Crystal record: Sn4TiS2Se8 (P3m1)

Sn4TiS2Se8 was modelled from Sn4PtS2Se8 (P3m1; itself made from SnSe2 by substitution) by replacing Pt by Ti.

How was it computed?
Structure relaxed by rev-vdW-DF2 in the program VASP. Also run on that structure: r2SCAN (VASP).

Computing times, on virtual CPUs of a shared server
Method | k-points | Work | Runs | Total CPU time
rev-vdW-DF2 (VASP) | 9×9×1 | 4 cells of 15 atoms, relaxed | 45 | 19 h
r2SCAN (VASP) | 9×9×1 | 4 cells of 15 atoms, fixed geometry | 25 | 3.9 h
This crystal was computed as one of a series. A total includes any relaxation, mostly from another method's geometry, and further runs for band edges, spin states, other properties or references, whose cells and meshes can differ.

The formation energy's elemental references include the S8 molecule.

What does the calculation predict?
Property | Method and value
Band gap (eV) | rev-vdW-DF2 gives 0.17, r2SCAN gives 0.41
Formation energy (eV/atom) | rev-vdW-DF2 gives −0.518
Volume per atom (Å³) | rev-vdW-DF2 gives 24.85
Harmonic-mean hole mass (m_e) | r2SCAN gives 0.92

Where are the atoms?
The crystal is trigonal, P3m1 (No. 156), with a = 3.774 Å, c = 30.211 Å. Its sites are S 1b (1/3, 2/3, 0.2420), 1b (1/3, 2/3, 0.8547); Se 1c (2/3, 1/3, 0.1530), 1b (1/3, 2/3, 0.0578), 1c (2/3, 1/3, 0.3392), 1c (2/3, 1/3, 0.5454), 1b (1/3, 2/3, 0.4470), 1c (2/3, 1/3, 0.7525), 1b (1/3, 2/3, 0.6533), 1c (2/3, 1/3, 0.9500); Sn 1a (0, 0, 0.0038), 1a (0, 0, 0.3930), 1a (0, 0, 0.5993), 1a (0, 0, 0.8061); Ti 1a (0, 0, 0.2028). Ti has 3 S at 2.48 and 3 Se at 2.65 Å.